Relaxed structures from a DFT study of K on Zr's site in ZrO2 (Pca21)

They can include metastable forms and reference structures, such as a clean host or a free molecule. Learned potentials proposed many of the starting structures, and made any amorphous part.

A periodic cell (KO128Zr63, charge -3), relaxed in r2SCAN:
192
Lattice="0 10.1442 10.1948 0 10.1442 -10.1948 -10.5722 10.1442 0" pbc="T T T"
O -3.889 15.051 -8.905
O -6.509 15.401 -8.927
O -1.408 10.194 -8.798
O -9.07 19.979 -8.786
O -1.925 13.025 -8.37
O -7.177 18.057 -8.353
Zr -0.165 8.983 -7.661
Zr -2.802 11.3 -7.676
Zr -5.444 14.039 -7.665
Zr -8.094 16.403 -7.654
O -4.071 15.03 -6.365
O -6.709 15.401 -6.372
O -1.411 10.363 -6.321
O -9.355 20.072 -6.302
O -0.715 7.958 -5.809
O -3.337 12.33 -5.802
O -5.978 13.023 -5.85
O -8.624 17.399 -5.807
O -3.356 17.412 -5.825
O -5.994 18.103 -5.804
O -0.702 13.091 -5.699
O -8.544 22.406 -5.612
Zr -2.47 8.971 -5.1
Zr -5.117 11.335 -5.107
Zr -7.755 14.028 -5.103
Zr -2.493 14.034 -5.082
Zr -10.407 16.404 -5.112
Zr -5.125 16.406 -5.103
Zr -7.777 19.11 -5.089
Zr -10.396 21.494 -5.102
O -1.232 5.271 -3.846
O -3.854 9.967 -3.825
O -6.492 10.316 -3.835
O -1.21 10.351 -3.804
O -3.863 15.044 -3.815
O -9.118 15.062 -3.841
O -6.496 15.42 -3.822
O -1.218 15.409 -3.81
O -9.153 20.098 -3.788
O -3.861 20.099 -3.818
O -6.509 20.491 -3.814
O -9.148 25.183 -3.797
O -1.939 7.987 -3.257
O -4.565 12.338 -3.276
O -7.161 13.011 -3.345
O -9.878 17.42 -3.277
O -4.584 17.417 -3.271
O -7.235 18.117 -3.256
O -1.922 18.065 -3.326
O -1.959 13.055 -3.223
O -9.891 22.47 -3.208
O -7.23 23.211 -3.214
Zr -0.181 3.894 -2.564
Zr -2.82 6.282 -2.576
Zr -8.104 11.323 -2.553
Zr -2.798 11.331 -2.553
Zr -5.445 14.035 -2.559
Zr -8.098 16.406 -2.557
Zr -2.802 16.412 -2.553
Zr -8.101 21.488 -2.556
Zr -5.447 8.979 -2.55
Zr -0.156 8.977 -2.544
Zr -0.167 14.046 -2.543
Zr -5.458 19.113 -2.549
O -1.584 20.301 -1.381
O -1.442 5.461 -1.286
O -4.05 9.965 -1.279
O -6.642 10.389 -1.273
O -1.421 10.356 -1.269
O -4.059 15.033 -1.276
O -9.364 15.094 -1.296
O -6.707 15.421 -1.284
O -1.428 15.411 -1.269
O -9.357 20.119 -1.268
O -4.146 20.122 -1.268
O -6.741 20.483 -1.271
O -9.359 25.165 -1.26
O -0.833 3.15 -0.862
O -8.485 12.47 -0.914
O -3.381 7.303 -0.735
O -6.005 7.966 -0.744
O -0.686 8.021 -0.68
O -3.327 12.323 -0.712
O -0.701 13.042 -0.705
O -5.906 13.089 -0.696
O -8.65 17.428 -0.727
O -3.368 17.4 -0.736
O -6.005 18.101 -0.714
O -0.691 18.081 -0.71
O -8.631 22.478 -0.702
O -3.364 22.474 -0.721
O -5.991 23.191 -0.718
O -8.603 27.485 -0.649
Zr -2.467 3.921 -0.031
Zr -5.133 6.277 -0.001
Zr -7.786 9 -0.011
Zr -2.481 8.975 -0.009
Zr -5.124 11.341 -0.008
K -10.463 11.392 0.034
Zr -7.77 14.039 -0.021
Zr -2.483 14.036 -0.011
Zr -10.437 16.405 -0.017
Zr -5.125 16.397 -0.011
Zr -7.78 19.111 -0.009
Zr -2.502 19.104 0.018
Zr -10.415 21.479 -0.008
Zr -5.145 21.481 -0.004
Zr -7.767 24.189 -0.011
Zr -10.41 26.549 0.022
O -1.251 5.287 1.273
O -3.86 9.963 1.275
O -6.488 10.322 1.272
O -1.223 10.345 1.275
O -9.18 15.006 1.277
O -3.876 15.016 1.269
O -6.511 15.428 1.287
O -1.219 15.364 1.271
O -9.163 20.095 1.265
O -3.947 20.076 1.266
O -6.537 20.484 1.276
O -9.142 25.148 1.288
O -4.567 7.277 1.816
O -1.945 7.966 1.826
O -4.584 12.331 1.846
O -7.224 13.011 1.805
O -1.946 13.02 1.824
O -9.871 17.397 1.837
O -4.59 17.398 1.827
O -1.909 17.984 1.802
O -7.241 18.1 1.831
O -9.871 22.469 1.822
O -4.577 22.476 1.825
O -7.217 23.169 1.812
O -9.877 27.51 1.869
O -9.832 12.329 2.296
Zr -2.812 6.255 2.54
Zr -5.455 8.962 2.543
Zr -0.169 8.96 2.528
Zr -2.812 11.327 2.543
Zr -5.475 14.026 2.537
Zr -0.161 14.028 2.54
Zr -8.11 16.386 2.543
Zr -2.813 16.377 2.544
Zr -5.467 19.103 2.531
Zr -8.096 21.472 2.528
Zr -0.188 3.886 2.589
Zr -8.114 11.305 2.581
O -1.438 5.274 3.841
O -4.069 9.955 3.828
O -6.701 10.318 3.837
O -1.429 10.325 3.811
O -4.088 15.019 3.825
O -6.72 15.404 3.827
O -1.427 15.401 3.814
O -9.355 20.102 3.792
O -4.064 20.095 3.82
O -6.712 20.481 3.82
O -9.365 25.169 3.827
O -9.349 15.029 3.854
O -0.72 13.025 4.345
O -8.633 22.49 4.334
O -0.701 7.953 4.355
O -3.357 12.327 4.37
O -5.99 13.034 4.379
O -8.639 17.407 4.378
O -3.347 17.402 4.384
O -5.996 18.098 4.365
Zr -2.471 8.96 5.095
Zr -5.126 11.327 5.088
Zr -7.767 14.039 5.125
Zr -2.487 14.03 5.08
Zr -10.412 16.412 5.117
Zr -5.131 16.402 5.083
Zr -7.773 19.112 5.088
Zr -10.409 21.471 5.071
O -1.21 10.341 6.347
O -9.163 20.126 6.304
O -3.87 15.033 6.367
O -6.502 15.415 6.377
O -4.606 12.339 6.915
O -1.954 13.014 6.859
O -9.866 17.41 6.942
O -4.596 17.424 6.906
O -7.228 18.104 6.916
O -9.853 22.509 6.856
Zr -2.81 11.325 7.649
Zr -5.443 14.044 7.645
Zr -0.153 8.999 7.68
Zr -8.099 16.425 7.671
O -9.162 19.919 8.8
O -4.066 15.054 8.919
O -6.702 15.413 8.921

A periodic cell (KO128Zr63, charge -1), relaxed in r2SCAN:
192
Lattice="0 10.1442 10.1948 0 10.1442 -10.1948 -10.5722 10.1442 0" pbc="T T T"
O -6.534 15.412 -8.922
O -1.403 10.23 -8.835
O -3.968 15.144 -8.828
O -9.121 20.047 -8.84
O -7.199 18.08 -8.371
O -1.867 12.969 -8.326
Zr -0.166 9.011 -7.698
Zr -2.808 11.243 -7.652
Zr -8.108 16.42 -7.664
Zr -5.484 14.069 -7.64
O -6.713 15.406 -6.375
O -1.415 10.356 -6.332
O -4.08 15.039 -6.341
O -9.361 20.085 -6.331
O -5.985 13.003 -5.883
O -0.72 7.968 -5.833
O -3.364 12.338 -5.842
O -8.633 17.409 -5.821
O -3.363 17.425 -5.811
O -6 18.109 -5.811
O -0.705 13.088 -5.7
O -8.562 22.416 -5.631
Zr -2.472 8.954 -5.099
Zr -5.119 11.327 -5.09
Zr -7.741 14.015 -5.125
Zr -2.502 14.029 -5.072
Zr -10.41 16.44 -5.143
Zr -5.132 16.417 -5.089
Zr -7.782 19.124 -5.108
Zr -10.4 21.491 -5.099
O -9.122 15.043 -3.865
O -1.216 5.3 -3.812
O -3.861 9.951 -3.827
O -6.497 10.315 -3.831
O -1.216 10.323 -3.807
O -3.865 15.04 -3.801
O -6.507 15.415 -3.824
O -1.219 15.4 -3.793
O -9.162 20.089 -3.801
O -3.877 20.078 -3.848
O -6.515 20.492 -3.825
O -9.148 25.179 -3.793
O -7.162 13.005 -3.366
O -1.95 7.941 -3.274
O -4.559 12.33 -3.28
O -9.864 17.406 -3.299
O -4.59 17.404 -3.26
O -7.241 18.116 -3.264
O -1.924 18.067 -3.336
O -1.958 13.031 -3.234
O -9.893 22.457 -3.21
O -7.228 23.198 -3.22
Zr -0.065 3.927 -2.738
Zr -2.877 6.278 -2.557
Zr -0.163 8.943 -2.56
Zr -5.458 8.983 -2.554
Zr -8.098 11.318 -2.55
Zr -5.442 14.034 -2.56
Zr -8.091 16.414 -2.551
Zr -5.468 19.101 -2.565
Zr -8.109 21.478 -2.567
Zr -2.794 11.316 -2.546
Zr -0.171 14.036 -2.54
Zr -2.796 16.411 -2.546
O -1.584 20.317 -1.404
O -4.052 9.94 -1.276
O -1.419 10.293 -1.268
O -6.654 10.386 -1.282
O -4.06 15.022 -1.265
O -9.38 15.101 -1.328
O -6.705 15.417 -1.283
O -1.432 15.399 -1.258
O -9.373 20.083 -1.269
O -4.141 20.103 -1.292
O -6.746 20.473 -1.28
O -9.366 25.162 -1.258
O -1.377 5.08 -1.174
O -8.54 12.515 -0.946
O -0.981 3.7 -0.787
O -0.756 7.845 -0.771
O -6.009 7.98 -0.754
O -3.295 22.414 -0.782
O -3.35 7.235 -0.738
O -3.324 12.309 -0.714
O -0.71 13.021 -0.712
O -5.923 13.069 -0.714
O -8.651 17.415 -0.71
O -3.366 17.399 -0.731
O -6.01 18.098 -0.716
O -0.707 18.083 -0.717
O -8.629 22.462 -0.707
O -5.981 23.171 -0.735
O -8.62 27.508 -0.668
K -0.05 1.483 -0.042
Zr -5.179 6.309 0.002
Zr -7.825 9.026 -0.013
Zr -2.492 8.96 -0.011
Zr -5.119 11.337 -0.009
Zr -7.749 14.036 -0.019
Zr -2.484 14.029 -0.001
Zr -5.118 16.398 -0.01
Zr -7.779 19.104 -0.013
Zr -2.498 19.11 0
Zr -5.157 21.44 -0.048
Zr -10.411 21.472 -0.016
Zr -7.776 24.178 -0.014
Zr -10.417 26.547 0.015
Zr -10.395 16.379 0.059
Zr -2.826 3.732 0.304
O -1.313 5.289 1.319
O -3.857 9.971 1.259
O -6.505 10.337 1.259
O -1.218 10.329 1.253
O -9.163 15.013 1.282
O -3.867 15.02 1.281
O -6.5 15.436 1.294
O -1.217 15.371 1.283
O -9.156 20.093 1.264
O -3.96 20.109 1.267
O -6.517 20.5 1.273
O -9.146 25.148 1.283
O -4.402 22.679 1.605
O -4.563 7.329 1.799
O -1.934 7.986 1.818
O -4.572 12.333 1.839
O -7.204 13.018 1.789
O -1.932 13.018 1.834
O -9.863 17.395 1.836
O -4.584 17.402 1.83
O -1.922 18.015 1.804
O -7.241 18.112 1.839
O -9.862 22.468 1.819
O -7.183 23.154 1.805
O -9.88 27.53 1.851
O -9.814 12.391 2.237
Zr -5.469 8.983 2.535
Zr -0.16 8.972 2.527
Zr -2.809 11.326 2.532
Zr -5.463 14.027 2.537
Zr -0.155 14.031 2.546
Zr -2.803 16.384 2.548
Zr -5.472 19.091 2.535
Zr -8.092 21.467 2.525
Zr -0.175 3.926 2.621
Zr -2.799 6.313 2.579
Zr -8.134 11.325 2.556
Zr -8.084 16.392 2.561
O -4.065 9.966 3.807
O -6.708 10.335 3.825
O -1.408 10.335 3.794
O -4.077 15.011 3.839
O -6.709 15.404 3.833
O -1.43 15.4 3.834
O -9.342 20.096 3.787
O -4.067 20.096 3.817
O -6.707 20.477 3.821
O -9.363 25.183 3.818
O -1.448 5.282 3.876
O -9.342 15.046 3.861
O -0.704 7.951 4.337
O -8.639 22.49 4.322
O -3.336 12.322 4.383
O -5.987 13.037 4.375
O -0.698 13.046 4.385
O -8.636 17.41 4.382
O -3.354 17.397 4.387
O -5.989 18.089 4.372
Zr -10.404 21.453 5.044
Zr -2.462 8.964 5.084
Zr -5.136 11.325 5.073
Zr -7.764 14.032 5.13
Zr -2.481 14.02 5.095
Zr -10.417 16.419 5.135
Zr -5.129 16.385 5.079
Zr -7.769 19.109 5.088
O -1.211 10.341 6.325
O -9.16 20.129 6.303
O -3.856 15.024 6.395
O -6.493 15.411 6.382
O -9.852 22.492 6.849
O -4.584 12.342 6.9
O -1.882 13.019 6.907
O -9.862 17.416 6.941
O -4.565 17.392 6.934
O -7.21 18.097 6.912
Zr -2.81 11.302 7.575
Zr -5.448 14.036 7.649
Zr -0.151 9.005 7.685
Zr -8.103 16.419 7.67
O -9.205 19.984 8.814
O -6.725 15.404 8.93
O -4.109 15.034 8.973

A periodic cell (KO128Zr63, charge +1), relaxed in r2SCAN:
192
Lattice="0 10.1442 10.1948 0 10.1442 -10.1948 -10.5722 10.1442 0" pbc="T T T"
O -1.382 10.248 -8.859
O -6.542 15.424 -8.903
O -3.996 15.164 -8.801
O -9.139 19.998 -8.824
O -1.793 12.96 -8.354
O -7.201 18.103 -8.361
Zr -0.157 9.013 -7.706
Zr -2.775 11.247 -7.655
Zr -8.108 16.434 -7.656
Zr -5.499 14.09 -7.608
O -9.355 20.149 -6.355
O -1.403 10.356 -6.338
O -4.08 15.044 -6.321
O -6.712 15.423 -6.349
O -3.369 12.347 -5.855
O -0.706 13.046 -5.857
O -0.704 7.981 -5.811
O -5.997 13.022 -5.831
O -8.638 17.426 -5.809
O -3.373 17.426 -5.795
O -5.996 18.125 -5.799
O -8.648 22.497 -5.806
Zr -2.462 8.959 -5.094
Zr -5.091 11.333 -5.108
Zr -7.753 14.024 -5.101
Zr -2.5 14.027 -5.082
Zr -10.407 16.447 -5.132
Zr -5.137 16.418 -5.068
Zr -7.779 19.136 -5.112
Zr -10.409 21.492 -5.088
O -6.505 10.322 -3.851
O -1.24 5.293 -3.835
O -3.867 9.959 -3.826
O -1.218 10.319 -3.802
O -9.136 15.04 -3.839
O -3.87 15.017 -3.789
O -6.51 15.374 -3.8
O -1.217 15.367 -3.804
O -9.158 20.09 -3.808
O -3.879 20.064 -3.844
O -6.522 20.478 -3.82
O -9.138 25.183 -3.791
O -1.904 18.027 -3.355
O -1.951 7.946 -3.254
O -4.594 12.327 -3.265
O -1.935 13 -3.29
O -7.244 18.081 -3.268
O -9.874 22.475 -3.251
O -7.245 13.008 -3.243
O -9.874 17.372 -3.241
O -4.597 17.384 -3.238
O -7.235 23.185 -3.24
Zr -0.089 3.943 -2.734
Zr -8.051 11.188 -2.679
Zr -2.797 16.392 -2.554
Zr -5.478 19.09 -2.56
Zr -8.108 21.479 -2.554
Zr -2.873 6.279 -2.542
Zr -0.167 8.943 -2.549
Zr -5.457 8.967 -2.541
Zr -2.802 11.32 -2.549
Zr -5.474 14.023 -2.524
Zr -0.158 14.036 -2.532
Zr -8.076 16.388 -2.534
O -1.654 20.225 -1.44
O -4.063 9.948 -1.276
O -1.433 10.31 -1.264
O -6.691 10.398 -1.291
O -1.433 15.394 -1.261
O -9.374 20.079 -1.26
O -4.171 20.088 -1.284
O -6.757 20.472 -1.274
O -9.354 25.17 -1.25
O -1.268 5.297 -1.24
O -9.284 14.897 -1.237
O -4.077 14.982 -1.238
O -6.657 15.451 -1.248
O -1.172 3.872 -0.876
O -3.268 22.373 -0.762
O -3.37 7.257 -0.728
O -0.735 7.893 -0.724
O -6.017 8.001 -0.737
O -3.397 12.35 -0.735
O -6.183 12.984 -0.675
O -0.734 13.011 -0.724
O -8.638 17.371 -0.701
O -3.356 17.385 -0.741
O -6.016 18.113 -0.693
O -0.696 18.087 -0.692
O -8.64 22.474 -0.707
O -5.974 23.175 -0.728
O -8.63 27.551 -0.687
K -0.32 1.56 -0.282
Zr -5.161 21.436 -0.053
Zr -5.183 6.32 0.006
Zr -7.855 9.04 -0.007
Zr -2.494 8.963 -0.004
Zr -5.111 11.322 -0.01
Zr -2.484 14.039 0.017
Zr -5.089 16.423 -0.01
Zr -7.781 19.111 0
Zr -2.517 19.093 0.024
Zr -10.412 21.475 -0.004
Zr -7.77 24.185 0.002
Zr -10.412 26.545 0.021
Zr -10.352 16.414 0.062
Zr -7.664 14.172 0.181
Zr -2.905 3.7 0.36
O -8.818 12.399 0.559
O -1.323 5.314 1.321
O -3.879 9.98 1.256
O -6.521 10.374 1.264
O -1.231 10.352 1.264
O -3.858 15.042 1.306
O -1.214 15.379 1.281
O -6.5 15.471 1.318
O -9.155 20.112 1.27
O -3.952 20.134 1.275
O -6.521 20.511 1.271
O -9.145 25.15 1.292
O -9.17 15.097 1.358
O -4.369 22.716 1.604
O -9.688 12.506 1.747
O -4.571 7.344 1.81
O -1.952 8.015 1.842
O -4.57 12.349 1.819
O -9.867 17.439 1.843
O -4.569 17.428 1.822
O -1.918 18.033 1.82
O -9.855 22.478 1.844
O -7.175 23.161 1.838
O -1.927 13.029 1.853
O -7.248 18.142 1.867
O -9.882 27.514 1.863
O -7.147 13.17 2.09
Zr -5.472 8.993 2.547
Zr -0.165 9.002 2.533
Zr -8.074 11.321 2.502
Zr -2.815 11.332 2.536
Zr -5.455 19.109 2.532
Zr -8.097 21.475 2.543
Zr -0.218 4.052 2.601
Zr -2.826 6.352 2.591
Zr -5.394 14.037 2.62
Zr -0.147 14.046 2.555
Zr -8.085 16.449 2.632
Zr -2.789 16.401 2.567
O -4.053 9.97 3.81
O -6.705 10.37 3.821
O -1.397 10.366 3.817
O -1.409 15.406 3.83
O -9.342 20.112 3.796
O -4.044 20.102 3.811
O -6.684 20.497 3.814
O -9.34 25.178 3.838
O -1.448 5.292 3.863
O -4.043 15.047 3.887
O -9.376 15.084 3.879
O -6.695 15.444 3.871
O -0.707 7.959 4.331
O -3.339 12.336 4.376
O -0.664 13.065 4.432
O -8.647 17.422 4.415
O -3.35 17.412 4.405
O -5.983 18.104 4.37
O -8.628 22.463 4.417
O -5.937 13.078 4.494
Zr -2.452 8.965 5.09
Zr -5.128 11.325 5.096
Zr -7.767 14.031 5.106
Zr -2.472 14.031 5.105
Zr -5.13 16.401 5.111
Zr -7.743 19.105 5.054
Zr -10.425 21.457 5.076
Zr -10.434 16.442 5.172
O -1.197 10.318 6.345
O -9.152 20.094 6.284
O -3.861 15.019 6.422
O -6.5 15.425 6.408
O -4.586 12.323 6.937
O -1.863 12.988 6.892
O -7.221 18.119 6.914
O -9.867 17.408 6.968
O -4.58 17.399 6.953
O -9.837 22.447 7.073
Zr -2.833 11.288 7.572
Zr -5.453 14.037 7.649
Zr -0.157 8.982 7.718
Zr -8.092 16.418 7.667
O -9.227 20.116 8.818
O -6.712 15.412 8.945
O -4.074 15.024 8.997

A periodic cell (KO128Zr63, charge +3), relaxed in r2SCAN:
192
Lattice="0 10.1442 10.1948 0 10.1442 -10.1948 -10.5722 10.1442 0" pbc="T T T"
O -0.112 10.016 -8.969
O -6.545 15.418 -8.916
O -9.216 20.047 -8.854
O -3.971 15.165 -8.806
O -1.723 12.793 -8.477
O -7.268 18.121 -8.39
Zr -8.095 16.384 -7.699
Zr -5.499 14.103 -7.625
Zr -2.795 11.387 -7.471
Zr -10.544 18.855 -7.394
O -1.421 10.261 -6.448
O -6.722 15.44 -6.356
O -4.088 15.042 -6.316
O -9.328 20.19 -6.319
O -8.806 17.565 -5.986
O -6.015 13.018 -5.898
O -3.424 12.388 -5.814
O -0.793 12.987 -5.848
O -3.382 17.432 -5.793
O -6.056 18.102 -5.827
O -8.622 22.502 -5.722
O -0.779 7.918 -5.647
Zr -2.523 8.963 -5.08
Zr -5.173 11.361 -5.068
Zr -7.746 14.021 -5.125
Zr -2.494 14.08 -5.057
Zr -10.397 16.372 -5.088
Zr -5.137 16.441 -5.085
Zr -7.772 19.156 -5.106
Zr -10.413 21.495 -5.072
O -1.25 5.269 -3.83
O -3.88 9.972 -3.808
O -6.494 10.282 -3.84
O -1.244 10.334 -3.846
O -9.119 15.046 -3.823
O -3.879 15.034 -3.787
O -6.511 15.401 -3.815
O -1.221 15.372 -3.789
O -9.171 20.078 -3.796
O -3.866 20.069 -3.824
O -6.519 20.468 -3.805
O -9.151 25.177 -3.78
O -7.144 12.969 -3.391
O -4.582 12.346 -3.274
O -1.946 13.008 -3.276
O -4.588 17.393 -3.251
O -1.904 18.044 -3.333
O -7.244 18.064 -3.308
O -1.981 7.967 -3.214
O -9.865 17.366 -3.24
O -9.881 22.456 -3.248
O -7.216 23.17 -3.225
Zr -0.09 3.924 -2.745
Zr -5.419 8.932 -2.566
Zr -0.174 8.953 -2.568
Zr -7.984 11.215 -2.648
Zr -5.45 14.07 -2.616
Zr -2.781 16.409 -2.557
Zr -5.461 19.096 -2.551
Zr -2.87 6.262 -2.547
Zr -2.806 11.324 -2.545
Zr -0.172 14.005 -2.523
Zr -8.081 16.426 -2.51
Zr -8.095 21.46 -2.539
O -4.005 9.894 -1.27
O -6.582 10.291 -1.321
O -1.411 10.329 -1.277
O -1.46 15.351 -1.263
O -9.357 20.051 -1.255
O -1.547 20.319 -1.296
O -6.726 20.462 -1.251
O -9.352 25.128 -1.265
O -1.288 5.398 -1.228
O -9.376 14.875 -1.175
O -4.119 14.976 -1.237
O -6.697 15.365 -1.248
O -4.122 20.038 -1.248
O -1.311 3.945 -1.02
O -6.01 7.948 -0.751
O -7.749 12.462 -0.815
O -6.306 12.832 -0.77
O -3.344 17.383 -0.752
O -0.72 17.998 -0.772
O -6.036 18.055 -0.76
O -3.283 22.413 -0.805
O -3.374 7.249 -0.726
O -0.714 7.917 -0.728
O -3.504 12.359 -0.746
O -0.763 12.984 -0.708
O -8.629 17.344 -0.675
O -8.648 22.458 -0.72
O -5.954 23.138 -0.722
O -8.631 27.506 -0.703
K -10.528 11.899 -0.297
Zr -7.773 8.958 -0.086
Zr -5.153 6.286 0.006
Zr -2.457 8.937 -0.022
Zr -5.072 11.174 0.024
Zr -2.504 14.014 0.024
Zr -5.102 16.41 -0.017
Zr -2.446 19 -0.001
Zr -7.752 19.1 0.012
Zr -5.075 21.434 -0.026
Zr -10.398 21.456 0
Zr -7.752 24.147 -0.021
Zr -10.411 26.477 -0.028
Zr -10.395 16.441 0.119
Zr -7.78 14.281 0.193
Zr -2.873 3.691 0.374
O -1.3 5.2 1.326
O -3.897 9.934 1.268
O -1.235 10.336 1.272
O -6.61 10.36 1.263
O -3.853 15.06 1.302
O -1.229 15.39 1.274
O -6.463 15.483 1.321
O -9.103 20.126 1.282
O -3.609 20.258 1.295
O -6.377 20.46 1.298
O -9.14 25.091 1.274
O -9.144 15.171 1.395
O -4.356 22.748 1.625
O -4.487 17.509 1.726
O -4.603 7.321 1.848
O -1.93 7.965 1.807
O -4.572 12.334 1.781
O -7.205 18.13 1.848
O -9.865 22.462 1.85
O -7.163 23.138 1.805
O -9.871 27.416 1.783
O -9.648 12.555 1.938
O -1.937 13.024 1.853
O -7.141 13.12 1.868
O -9.855 17.476 1.869
O -1.845 18.16 1.87
Zr -2.821 11.322 2.547
Zr -0.148 14.032 2.542
Zr -2.775 16.43 2.543
Zr -0.155 3.925 2.622
Zr -2.809 6.338 2.604
Zr -5.513 8.978 2.559
Zr -0.168 9.014 2.559
Zr -8.11 11.452 2.585
Zr -5.399 14.022 2.59
Zr -5.414 19.09 2.585
Zr -8.084 21.485 2.562
Zr -8.067 16.491 2.67
O -4.07 9.96 3.818
O -6.704 10.369 3.846
O -1.413 10.378 3.845
O -4.035 15.063 3.843
O -1.405 15.428 3.825
O -9.365 20.115 3.823
O -6.727 20.478 3.84
O -9.325 25.191 3.832
O -1.456 5.283 3.885
O -9.373 15.059 3.902
O -6.699 15.406 3.858
O -4.112 20.158 3.856
O -0.728 7.954 4.33
O -3.359 12.347 4.339
O -3.397 17.455 4.33
O -6.021 18.059 4.329
O -5.969 13.045 4.406
O -0.654 13.079 4.422
O -8.662 17.421 4.427
O -8.648 22.476 4.39
Zr -2.455 8.965 5.106
Zr -5.125 11.322 5.099
Zr -2.473 14.016 5.083
Zr -7.761 14.053 5.149
Zr -5.13 16.37 5.096
Zr -7.771 19.106 5.085
Zr -10.425 21.465 5.103
Zr -10.44 16.434 5.162
O -9.14 20.117 6.315
O -1.18 10.295 6.389
O -3.853 14.998 6.396
O -6.489 15.399 6.401
O -1.828 12.929 6.836
O -4.555 12.314 6.916
O -4.563 17.377 6.899
O -7.198 18.091 6.913
O -9.852 17.423 6.953
O -9.787 22.464 7.077
Zr -2.793 11.268 7.609
Zr -0.122 8.992 7.738
Zr -5.426 14.008 7.66
Zr -8.086 16.396 7.657
O -9.154 20.072 8.848
O -6.702 15.385 8.938
O -4.067 15.023 8.988
